Relaxed structures: CaMgCu

Films of CaMgCu were cut with (010) or (110) faces. Each has the bulk's composition, and bare surfaces. Indices refer to the conventional cell of the ordered crystal (P21/c). The in-plane lattice was held at the bulk's, and all atoms relaxed.

The (010) surface of CaMgCu (P21/c), 8.5 Å film, relaxed in r2SCAN:
18
Lattice="7.9134 -0.0037 0 -2.3276 6.1095 0 0 0 19.9283" pbc="T T F"
Ca 2.31 1.043 6.45
Mg -0.057 3.491 6.511
Cu 5.799 5.08 6.879
Mg 5.262 2.521 7.684
Ca 2.979 5.135 7.673
Cu -0.278 1.146 7.764
Cu 3.709 1.048 9.343
Mg 1.448 2.557 9.354
Ca -0.883 5.095 9.377
Ca 6.469 1.011 10.551
Mg 4.137 3.548 10.575
Cu 1.876 5.058 10.585
Mg 0.324 3.584 12.245
Cu 5.864 4.96 12.165
Ca 2.607 0.97 12.255
Cu -0.213 1.026 13.049
Mg 5.643 2.615 13.418
Ca 3.276 5.062 13.478

The (010) surface of CaMgCu (P21/c), 8.5 Å film, relaxed in PBEsol:
18
Lattice="7.8358 -0.0121 0 -2.3113 6.0658 0 0 0 19.9283" pbc="T T F"
Ca 2.302 1.022 6.5
Mg -0.027 3.463 6.53
Cu 5.741 5.023 6.88
Mg 5.214 2.494 7.698
Ca 2.952 5.097 7.709
Cu -0.273 1.123 7.791
Cu 3.668 1.034 9.342
Mg 1.42 2.537 9.365
Ca -0.879 5.064 9.371
Ca 6.404 0.989 10.557
Mg 4.105 3.517 10.563
Cu 1.857 5.019 10.586
Cu 5.798 4.931 12.137
Ca 2.572 0.957 12.22
Mg 0.311 3.56 12.23
Cu -0.216 1.031 13.048
Mg 5.552 2.591 13.398
Ca 3.222 5.032 13.428

The (110) surface of CaMgCu (P21/c), 8.3 Å film, relaxed in r2SCAN:
24
Lattice="7.9134 -0.0027 0 -2.3276 8.365 0 0 0 20.8446" pbc="T T F"
Ca 2.56 1.267 6.683
Mg 4.121 4.235 7.231
Ca -0.836 6.149 7.218
Cu -0.023 0.465 7.704
Mg 0.201 3.092 8.209
Cu 1.846 5.29 8.194
Mg 5.471 1.506 8.311
Cu 1.412 7.661 8.62
Cu 5.837 4.156 9.257
Ca 4.177 6.789 9.457
Mg 1.457 0.338 9.743
Ca 3.06 3.311 10.184
Ca 0.2 5.638 10.66
Mg 4.132 0.246 11.102
Ca 6.998 2.157 11.388
Cu 5.337 4.79 11.588
Cu 1.849 1.288 12.225
Mg 5.703 7.44 12.534
Mg 3.06 5.857 12.636
Cu 1.415 3.659 12.651
Cu 5.612 0.119 13.141
Ca 4.097 2.799 13.627
Mg -0.86 4.714 13.614
Ca 0.701 7.682 14.162

The (110) surface of CaMgCu (P21/c), 8.3 Å film, relaxed in PBEsol:
24
Lattice="7.8358 -0.0089 0 -2.3113 8.2981 0 0 0 20.8446" pbc="T T F"
Ca 2.533 1.226 6.707
Mg 4.066 4.194 7.237
Ca -0.832 6.09 7.252
Cu -0.034 0.423 7.685
Mg 0.21 3.051 8.216
Cu 1.82 5.239 8.227
Mg 5.414 1.472 8.331
Cu 1.385 7.598 8.635
Cu 5.784 4.109 9.262
Ca 4.134 6.709 9.458
Mg 1.428 0.332 9.742
Ca 3.031 3.282 10.185
Ca 0.191 5.59 10.66
Mg 4.105 0.243 11.102
Ca 6.924 2.155 11.387
Cu 5.274 4.755 11.583
Cu 1.837 1.275 12.21
Mg 5.644 7.392 12.513
Cu 1.402 3.634 12.618
Mg 3.012 5.821 12.628
Cu 5.568 0.152 13.159
Ca 4.054 2.783 13.593
Mg -0.844 4.679 13.608
Ca 0.689 7.646 14.138
